Relaxed structures: Ag

Hydrostatic pressure was applied to Ag. The atoms and the lattice relaxed at each pressure.

Ag (Fm-3m), at 2 GPa, relaxed in PBEsol (VASP):
{"group": "Fm-3m", "cell": {"a": 4.031}, "sites": [["Ag", "4a", 0, 0, 0]]}

Ag (Fm-3m), at 2 GPa, relaxed in PBE (Quantum ESPRESSO):
{"group": "Fm-3m", "cell": {"a": 4.115}, "sites": [["Ag", "4a", 0, 0, 0]]}

Ag (Fm-3m), at 2 GPa, relaxed in TPSS (VASP):
{"group": "Fm-3m", "cell": {"a": 4.066}, "sites": [["Ag", "4a", 0, 0, 0]]}

Ag (Fm-3m), at 2 GPa, relaxed in optB88-vdW (CP2K):
{"group": "Fm-3m", "cell": {"a": 4.149}, "sites": [["Ag", "4a", 0, 0, 0]]}

Ag (Fm-3m), at 4 GPa, relaxed in PBEsol (VASP):
{"group": "Fm-3m", "cell": {"a": 4.011}, "sites": [["Ag", "4a", 0, 0, 0]]}

Ag (Fm-3m), at 4 GPa, relaxed in PBE (Quantum ESPRESSO):
{"group": "Fm-3m", "cell": {"a": 4.09}, "sites": [["Ag", "4a", 0, 0, 0]]}

Ag (Fm-3m), at 4 GPa, relaxed in TPSS (VASP):
{"group": "Fm-3m", "cell": {"a": 4.044}, "sites": [["Ag", "4a", 0, 0, 0]]}

Ag (Fm-3m), at 4 GPa, relaxed in optB88-vdW (CP2K):
{"group": "Fm-3m", "cell": {"a": 4.123}, "sites": [["Ag", "4a", 0, 0, 0]]}

Ag (Fm-3m), at 6 GPa, relaxed in PBE (Quantum ESPRESSO):
{"group": "Fm-3m", "cell": {"a": 4.068}, "sites": [["Ag", "4a", 0, 0, 0]]}

Ag (Fm-3m), at 6 GPa, relaxed in TPSS (VASP):
{"group": "Fm-3m", "cell": {"a": 4.025}, "sites": [["Ag", "4a", 0, 0, 0]]}

Ag (Fm-3m), at 6 GPa, relaxed in optB88-vdW (CP2K):
{"group": "Fm-3m", "cell": {"a": 4.099}, "sites": [["Ag", "4a", 0, 0, 0]]}
